Relaxed structures: VGe

In VGe, every Ge atom was replaced by Si, Sn or Pb. Each began in the structure of VGe, and the atoms and the lattice relaxed within its symmetry.

VGe (P213), relaxed in r2SCAN (our DFT code):
{"group": "P2_13", "cell": {"a": 4.842}, "sites": [["Ge", "4a", 0.096, 0.596, 0.904], ["V", "4a", 0.1122, 0.1122, 0.1122]]}

VGe (P213), relaxed in LDA (GPAW):
{"group": "P2_13", "cell": {"a": 4.778}, "sites": [["Ge", "4a", 0.0961, 0.5961, 0.9039], ["V", "4a", 0.1114, 0.1114, 0.1114]]}

VGe (P213), relaxed in BEEF-vdW (VASP):
{"group": "P2_13", "cell": {"a": 4.876}, "sites": [["Ge", "4a", 0.0961, 0.5961, 0.9039], ["V", "4a", 0.1116, 0.1116, 0.1116]]}

VGe (P213), relaxed in r2SCAN+SOC (our DFT code):
{"group": "P2_13", "cell": {"a": 4.842}, "sites": [["Ge", "4a", 0.096, 0.596, 0.904], ["V", "4a", 0.1122, 0.1122, 0.1122]]}

VGe (P213), relaxed in HSE06 (our DFT code):
{"group": "P2_13", "cell": {"a": 4.816}, "sites": [["Ge", "4a", 0.096, 0.596, 0.904], ["V", "4a", 0.1131, 0.1131, 0.1131]]}

VSi (P213), relaxed in r2SCAN (our DFT code):
{"group": "P2_13", "cell": {"a": 4.711}, "sites": [["Si", "4a", 0.0973, 0.5973, 0.9027], ["V", "4a", 0.1115, 0.1115, 0.1115]]}

VSi (P213), relaxed in PBEsol (our DFT code):
{"group": "P2_13", "cell": {"a": 4.694}, "sites": [["Si", "4a", 0.0973, 0.5973, 0.9027], ["V", "4a", 0.111, 0.111, 0.111]]}

VSi (P213), relaxed in BEEF-vdW (VASP):
{"group": "P2_13", "cell": {"a": 4.73}, "sites": [["Si", "4a", 0.0972, 0.5972, 0.9028], ["V", "4a", 0.1109, 0.1109, 0.1109]]}

VSi (P213), relaxed in r2SCAN+SOC (our DFT code):
{"group": "P2_13", "cell": {"a": 4.711}, "sites": [["Si", "4a", 0.0973, 0.5973, 0.9027], ["V", "4a", 0.1115, 0.1115, 0.1115]]}

VSi (P213), relaxed in HSE06 (our DFT code):
{"group": "P2_13", "cell": {"a": 4.688}, "sites": [["Si", "4a", 0.0973, 0.5973, 0.9027], ["V", "4a", 0.1124, 0.1124, 0.1124]]}

VSn (P213), relaxed in r2SCAN (our DFT code):
{"group": "P2_13", "cell": {"a": 5.209}, "sites": [["Sn", "4a", 0.0952, 0.5952, 0.9048], ["V", "4a", 0.1112, 0.1112, 0.1112]]}

VSn (P213), relaxed in PBEsol (our DFT code):
{"group": "P2_13", "cell": {"a": 5.175}, "sites": [["Sn", "4a", 0.0953, 0.5953, 0.9047], ["V", "4a", 0.1104, 0.1104, 0.1104]]}

VSn (P213), relaxed in BEEF-vdW (VASP):
{"group": "P2_13", "cell": {"a": 5.253}, "sites": [["Sn", "4a", 0.0952, 0.5952, 0.9048], ["V", "4a", 0.1105, 0.1105, 0.1105]]}

VSn (P213), relaxed in r2SCAN+SOC (our DFT code):
{"group": "P2_13", "cell": {"a": 5.209}, "sites": [["Sn", "4a", 0.0952, 0.5952, 0.9048], ["V", "4a", 0.1112, 0.1112, 0.1112]]}

VSn (P213), relaxed in HSE06 (our DFT code):
{"group": "P2_13", "cell": {"a": 5.18}, "sites": [["Sn", "4a", 0.0952, 0.5952, 0.9048], ["V", "4a", 0.1124, 0.1124, 0.1124]]}

VSn (P213), relaxed in LDA (SIESTA):
{"group": "P2_13", "cell": {"a": 5.149}, "sites": [["Sn", "4a", 0.095, 0.595, 0.905], ["V", "4a", 0.1101, 0.1101, 0.1101]]}

VPb (P213), unstable to distortion according to a learned potential, relaxed in PBEsol (our DFT code):
{"group": "P2_13", "cell": {"a": 5.316}, "sites": [["Pb", "4a", 0.0946, 0.5946, 0.9054], ["V", "4a", 0.1113, 0.1113, 0.1113]]}

VPb (P213), unstable to distortion according to a learned potential, relaxed in LDA (GPAW):
{"group": "P2_13", "cell": {"a": 5.259}, "sites": [["Pb", "4a", 0.0944, 0.5944, 0.9056], ["V", "4a", 0.1109, 0.1109, 0.1109]]}

VPb (P213), unstable to distortion according to a learned potential, relaxed in BEEF-vdW (VASP):
{"group": "P2_13", "cell": {"a": 5.421}, "sites": [["Pb", "4a", 0.0945, 0.5945, 0.9055], ["V", "4a", 0.1118, 0.1118, 0.1118]]}

VPb (P213), unstable to distortion according to a learned potential, relaxed in r2SCAN+SOC (our DFT code):
{"group": "P2_13", "cell": {"a": 5.345}, "sites": [["Pb", "4a", 0.0942, 0.5942, 0.9058], ["V", "4a", 0.1123, 0.1123, 0.1123]]}

VPb (P213), unstable to distortion according to a learned potential, relaxed in HSE06 (our DFT code):
{"group": "P2_13", "cell": {"a": 5.322}, "sites": [["Pb", "4a", 0.0941, 0.5941, 0.9059], ["V", "4a", 0.1139, 0.1139, 0.1139]]}

VSn (P213), held on the lattice of VGe, relaxed in r2SCAN (our DFT code):
{"group": "P2_13", "cell": {"a": 4.842}, "sites": [["Sn", "4a", 0.0956, 0.5956, 0.9044], ["V", "4a", 0.1078, 0.1078, 0.1078]]}

VSn (P213), held on the lattice of VGe, relaxed in PBEsol (our DFT code):
{"group": "P2_13", "cell": {"a": 4.815}, "sites": [["Sn", "4a", 0.0956, 0.5956, 0.9044], ["V", "4a", 0.1073, 0.1073, 0.1073]]}

VSn (P213), held on the lattice of VGe, relaxed in BEEF-vdW (VASP):
{"group": "P2_13", "cell": {"a": 4.877}, "sites": [["Sn", "4a", 0.0956, 0.5956, 0.9044], ["V", "4a", 0.1074, 0.1074, 0.1074]]}

VSn (P213), held on the lattice of VGe, relaxed in r2SCAN+SOC (our DFT code):
{"group": "P2_13", "cell": {"a": 4.842}, "sites": [["Sn", "4a", 0.0956, 0.5956, 0.9044], ["V", "4a", 0.1078, 0.1078, 0.1078]]}

VSn (P213), held on the lattice of VGe, relaxed in HSE06 (our DFT code):
{"group": "P2_13", "cell": {"a": 4.816}, "sites": [["Sn", "4a", 0.0957, 0.5957, 0.9043], ["V", "4a", 0.1083, 0.1083, 0.1083]]}

VSn (P213), held on the lattice of VGe, relaxed in LDA (SIESTA):
{"group": "P2_13", "cell": {"a": 4.79}, "sites": [["Sn", "4a", 0.0955, 0.5955, 0.9045], ["V", "4a", 0.1072, 0.1072, 0.1072]]}
